Relaxed structures: NbO

In NbO, one Nb atom in 12 was replaced by Ag, In or Pb. All runs used one cell of 24 atoms, in which the atoms and the lattice relaxed.

NbO (Pm-3m), relaxed in r2SCAN+SOC:
{"group": "Pm-3m", "cell": {"a": 4.217}, "sites": [["Nb", "3c", 0, 0.5, 0.5], ["O", "3d", 0, 0, 0.5]]}

Ag substituting for Nb in NbO (Pm-3m), 1 in 12, relaxed in r2SCAN:
{"group": "I4/mmm", "cell": {"a": 8.549, "c": 8.325}, "sites": [["Ag", "2a", 0, 0, 0], ["Nb", "2b", 0, 0, 0.5], ["Nb", "4c", 0, 0.5, 0], ["Nb", "16n", 0, 0.2569, 0.2485], ["O", "8f", 0.25, 0.25, 0.25], ["O", "8i", 0, 0.2638, 0], ["O", "8j", 0, 0.2489, 0.5]]}

Ag substituting for Nb in NbO (Pm-3m), 1 in 12, relaxed in PBEsol:
{"group": "I4/mmm", "cell": {"a": 8.488, "c": 8.282}, "sites": [["Ag", "2a", 0, 0, 0], ["Nb", "2b", 0, 0, 0.5], ["Nb", "4c", 0, 0.5, 0], ["Nb", "16n", 0, 0.2545, 0.2482], ["O", "8f", 0.25, 0.25, 0.25], ["O", "8i", 0, 0.2646, 0], ["O", "8j", 0, 0.2488, 0.5]]}

Ag substituting for Nb in NbO (Pm-3m), 1 in 12, relaxed in HSE06:
{"group": "I4/mmm", "cell": {"a": 8.521, "c": 8.266}, "sites": [["Ag", "2a", 0, 0, 0], ["Nb", "2b", 0, 0, 0.5], ["Nb", "4c", 0, 0.5, 0], ["Nb", "16n", 0, 0.2587, 0.2488], ["O", "8f", 0.25, 0.25, 0.25], ["O", "8i", 0, 0.2629, 0], ["O", "8j", 0, 0.2495, 0.5]]}

In substituting for Nb in NbO (Pm-3m), 1 in 12, relaxed in r2SCAN:
{"group": "I4/mmm", "cell": {"a": 8.533, "c": 8.404}, "sites": [["In", "2a", 0, 0, 0], ["Nb", "2b", 0, 0, 0.5], ["Nb", "4c", 0, 0.5, 0], ["Nb", "16n", 0, 0.2536, 0.2501], ["O", "8f", 0.25, 0.25, 0.25], ["O", "8i", 0, 0.265, 0], ["O", "8j", 0, 0.2488, 0.5]]}

In substituting for Nb in NbO (Pm-3m), 1 in 12, relaxed in PBEsol:
{"group": "I4/mmm", "cell": {"a": 8.486, "c": 8.349}, "sites": [["In", "2a", 0, 0, 0], ["Nb", "2b", 0, 0, 0.5], ["Nb", "4c", 0, 0.5, 0], ["Nb", "16n", 0, 0.2531, 0.2499], ["O", "8f", 0.25, 0.25, 0.25], ["O", "8i", 0, 0.2655, 0], ["O", "8j", 0, 0.2488, 0.5]]}

In substituting for Nb in NbO (Pm-3m), 1 in 12, relaxed in HSE06:
{"group": "I4/mmm", "cell": {"a": 8.494, "c": 8.357}, "sites": [["In", "2a", 0, 0, 0], ["Nb", "2b", 0, 0, 0.5], ["Nb", "4c", 0, 0.5, 0], ["Nb", "16n", 0, 0.254, 0.25], ["O", "8f", 0.25, 0.25, 0.25], ["O", "8i", 0, 0.2651, 0], ["O", "8j", 0, 0.2489, 0.5]]}

Pb substituting for Nb in NbO (Pm-3m), 1 in 12, relaxed in r2SCAN:
{"group": "I4/mmm", "cell": {"a": 8.619, "c": 8.381}, "sites": [["Nb", "2b", 0, 0, 0.5], ["Nb", "4c", 0, 0.5, 0], ["Nb", "16n", 0, 0.2565, 0.251], ["O", "8f", 0.25, 0.25, 0.25], ["O", "8i", 0, 0.2701, 0], ["O", "8j", 0, 0.249, 0.5], ["Pb", "2a", 0, 0, 0]]}

Pb substituting for Nb in NbO (Pm-3m), 1 in 12, relaxed in PBEsol:
{"group": "I4/mmm", "cell": {"a": 8.562, "c": 8.332}, "sites": [["Nb", "2b", 0, 0, 0.5], ["Nb", "4c", 0, 0.5, 0], ["Nb", "16n", 0, 0.2551, 0.2508], ["O", "8f", 0.25, 0.25, 0.25], ["O", "8i", 0, 0.2702, 0], ["O", "8j", 0, 0.249, 0.5], ["Pb", "2a", 0, 0, 0]]}

Pb substituting for Nb in NbO (Pm-3m), 1 in 12, relaxed in r2SCAN+SOC:
{"group": "I4/mmm", "cell": {"a": 8.62, "c": 8.375}, "sites": [["Nb", "2b", 0, 0, 0.5], ["Nb", "4c", 0, 0.5, 0], ["Nb", "16n", 0, 0.2562, 0.2507], ["O", "8f", 0.25, 0.25, 0.25], ["O", "8i", 0, 0.2705, 0], ["O", "8j", 0, 0.2489, 0.5], ["Pb", "2a", 0, 0, 0]]}

Pb substituting for Nb in NbO (Pm-3m), 1 in 12, relaxed in HSE06:
{"group": "I4/mmm", "cell": {"a": 8.579, "c": 8.333}, "sites": [["Nb", "2b", 0, 0, 0.5], ["Nb", "4c", 0, 0.5, 0], ["Nb", "16n", 0, 0.2568, 0.2508], ["O", "8f", 0.25, 0.25, 0.25], ["O", "8i", 0, 0.2699, 0], ["O", "8j", 0, 0.2491, 0.5], ["Pb", "2a", 0, 0, 0]]}
